Computed properties of IrNi2Cu (I4/mmm)

IrNi2Cu was modelled from IrNi2Cu (Pmmm; itself made from NiPt by substitution) by rearranging the Cu and Ir atoms into a pattern of space group I4/mmm.

VASP relaxed the cell in PBE, with PBE PAW potentials (Ni, Cu, Ir), a 500 eV cutoff, Gaussian smearing of 0.1 eV. That geometry also served for SCAN (VASP). A copy was also relaxed with the machine-learned potential MACE-MPA-0.

Computing times, on virtual CPUs of a shared server
Method | k-points | One run
PBE (VASP) | 6×6×6 | 2.9 min on 12 CPUs
SCAN (VASP) | 6×6×6 | 19 min on 12 CPUs
MACE-MPA-0 | n/a | under 1 s on 1 CPU
One run is the wall time to compute the 16-atom cell from scratch, at fixed geometry with those k-points, plus any analysis of its bands, orbitals and charges, which differs between methods.

The density of states is a broadened average over interpolated bands, and can be 20% or more from the value at the Fermi level itself. The spins were started parallel, and another order may lie lower.

The crystal is tetragonal, I4/mmm (No. 139), with a = 7.336 Å, c = 7.219 Å. Its sites are Ni 4e (0, 0, 0.247), 8f (1/4, 1/4, 1/4), 4d (0, 1/2, 1/4); Cu 8i (0, 0.245, 0); Ir 8j (0.250, 1/2, 0).

Formation energy (eV/atom): PBE gives 0.036, MACE-MPA-0 gives 0.033
Spin moment per atom (μB): PBE gives 0.23, SCAN gives 0.41
Volume per atom (Å³): PBE gives 12.14, MACE-MPA-0 gives 12.18
Bulk modulus (GPa): MACE-MPA-0 gives 219
Density of states within 0.4 eV of E_F (states/eV per atom): PBE gives 1.33, SCAN gives 1.06

It has no band gap in PBE, and the states at the Fermi level are mainly Ni d and Ir d. In Quantum ESPRESSO, PBE converged to another spin state.

At 0 K, MACE-MPA-0 finds no imaginary vibration at the zone centre. In PBE another ordering, of space group Cmcm, lies 3 meV/atom lower.